Relaxed structures: SrCuO2

In SrCuO2, one Cu atom in 8 was replaced by Li, Fe or In. All runs used one cell of 32 atoms, in which the atoms and the lattice relaxed.

Li substituting for Cu in SrCuO2 (P4/mmm), 1 in 8, relaxed in r2SCAN:
{"group": "I4/mmm", "cell": {"a": 7.816, "c": 13.767}, "sites": [["Cu", "2b", 0, 0, 0.5], ["Cu", "4c", 0, 0.5, 0], ["Cu", "4d", 0, 0.5, 0.25], ["Cu", "4e", 0, 0, 0.2524], ["Li", "2a", 0, 0, 0], ["O", "8i", 0, 0.2625, 0], ["O", "8j", 0, 0.2494, 0.5], ["O", "16n", 0, 0.2498, 0.2506], ["Sr", "16m", 0.2485, 0.2485, 0.1243]]}

Li substituting for Cu in SrCuO2 (P4/mmm), 1 in 8, relaxed in PBEsol:
{"group": "I4/mmm", "cell": {"a": 7.775, "c": 13.677}, "sites": [["Cu", "2a", 0, 0, 0], ["Cu", "4c", 0, 0.5, 0], ["Cu", "4d", 0, 0.5, 0.25], ["Cu", "4e", 0, 0, 0.2473], ["Li", "2b", 0, 0, 0.5], ["O", "8i", 0, 0.2492, 0], ["O", "8j", 0, 0.2617, 0.5], ["O", "16n", 0, 0.2497, 0.2495], ["Sr", "16m", 0.2485, 0.2485, 0.3758]]}

Li substituting for Cu in SrCuO2 (P4/mmm), 1 in 8, relaxed in r2SCAN+rVV10:
{"group": "I4/mmm", "cell": {"a": 7.793, "c": 13.681}, "sites": [["Cu", "2a", 0, 0, 0], ["Cu", "4c", 0, 0.5, 0], ["Cu", "4d", 0, 0.5, 0.25], ["Cu", "4e", 0, 0, 0.2474], ["Li", "2b", 0, 0, 0.5], ["O", "8i", 0, 0.2495, 0], ["O", "8j", 0, 0.2621, 0.5], ["O", "16n", 0, 0.2498, 0.2493], ["Sr", "16m", 0.2484, 0.2484, 0.3757]]}

Fe substituting for Cu in SrCuO2 (P4/mmm), 1 in 8, spin-polarized, relaxed in r2SCAN:
{"group": "I4/mmm", "cell": {"a": 7.832, "c": 13.787}, "sites": [["Cu", "2a", 0, 0, 0], ["Cu", "4c", 0, 0.5, 0], ["Cu", "4d", 0, 0.5, 0.25], ["Cu", "4e", 0, 0, 0.2525], ["Fe", "2b", 0, 0, 0.5], ["O", "8i", 0, 0.2507, 0], ["O", "8j", 0, 0.241, 0.5], ["O", "16n", 0, 0.2504, 0.2506], ["Sr", "16m", 0.2482, 0.2482, 0.1261]]}

Fe substituting for Cu in SrCuO2 (P4/mmm), 1 in 8, spin-polarized, relaxed in PBEsol:
{"group": "I4/mmm", "cell": {"a": 7.779, "c": 13.699}, "sites": [["Cu", "2b", 0, 0, 0.5], ["Cu", "4c", 0, 0.5, 0], ["Cu", "4d", 0, 0.5, 0.25], ["Cu", "4e", 0, 0, 0.2469], ["Fe", "2a", 0, 0, 0], ["O", "8i", 0, 0.2383, 0], ["O", "8j", 0, 0.2506, 0.5], ["O", "16n", 0, 0.2505, 0.2493], ["Sr", "16m", 0.2478, 0.2478, 0.3736]]}

Fe substituting for Cu in SrCuO2 (P4/mmm), 1 in 8, spin-polarized, relaxed in r2SCAN+rVV10:
{"group": "I4/mmm", "cell": {"a": 7.81, "c": 13.693}, "sites": [["Cu", "2a", 0, 0, 0], ["Cu", "4c", 0, 0.5, 0], ["Cu", "4d", 0, 0.5, 0.25], ["Cu", "4e", 0, 0, 0.2526], ["Fe", "2b", 0, 0, 0.5], ["O", "8i", 0, 0.2506, 0], ["O", "8j", 0, 0.2412, 0.5], ["O", "16n", 0, 0.2504, 0.2507], ["Sr", "16m", 0.2481, 0.2481, 0.126]]}

In substituting for Cu in SrCuO2 (P4/mmm), 1 in 8, relaxed in r2SCAN:
{"group": "I4/mmm", "cell": {"a": 7.943, "c": 13.679}, "sites": [["Cu", "2a", 0, 0, 0], ["Cu", "4c", 0, 0.5, 0], ["Cu", "4d", 0, 0.5, 0.25], ["Cu", "4e", 0, 0, 0.258], ["In", "2b", 0, 0, 0.5], ["O", "8i", 0, 0.2456, 0], ["O", "8j", 0, 0.2608, 0.5], ["O", "16n", 0, 0.2499, 0.2537], ["Sr", "16m", 0.2422, 0.2422, 0.127]]}

In substituting for Cu in SrCuO2 (P4/mmm), 1 in 8, relaxed in PBEsol:
{"group": "I4/mmm", "cell": {"a": 7.901, "c": 13.584}, "sites": [["Cu", "2a", 0, 0, 0], ["Cu", "4c", 0, 0.5, 0], ["Cu", "4d", 0, 0.5, 0.25], ["Cu", "4e", 0, 0, 0.2584], ["In", "2b", 0, 0, 0.5], ["O", "8i", 0, 0.2459, 0], ["O", "8j", 0, 0.2619, 0.5], ["O", "16n", 0, 0.2499, 0.2537], ["Sr", "16m", 0.2422, 0.2422, 0.127]]}

In substituting for Cu in SrCuO2 (P4/mmm), 1 in 8, relaxed in r2SCAN+rVV10:
{"group": "I4/mmm", "cell": {"a": 7.921, "c": 13.581}, "sites": [["Cu", "2b", 0, 0, 0.5], ["Cu", "4c", 0, 0.5, 0], ["Cu", "4d", 0, 0.5, 0.25], ["Cu", "4e", 0, 0, 0.2418], ["In", "2a", 0, 0, 0], ["O", "8i", 0, 0.2609, 0], ["O", "8j", 0, 0.2458, 0.5], ["O", "16n", 0, 0.2499, 0.2462], ["Sr", "16m", 0.2422, 0.2422, 0.373]]}
